Relaxed structures: SrTiO3

One point defect at a time was put into SrTiO3: Sr-on-Ti antisite; Sr vacancy. The perfect cell has 40 atoms. Its lattice was held, and the atoms relaxed.

A neutral Sr-on-Ti antisite in SrTiO3 (Pm-3m), 40-atom cell, spin-polarized, relaxed in PBEsol (Quantum ESPRESSO):
{"group": "Pm-3m", "cell": {"a": 7.774}, "sites": [["O", "6e", 0, 0, 0.2703], ["O", "6f", 0.2512, 0.5, 0.5], ["O", "12h", 0, 0.2527, 0.5], ["Sr", "1a", 0, 0, 0], ["Sr", "8g", 0.2538, 0.2538, 0.2538], ["Ti", "1b", 0.5, 0.5, 0.5], ["Ti", "3c", 0, 0.5, 0.5], ["Ti", "3d", 0, 0, 0.5]]}
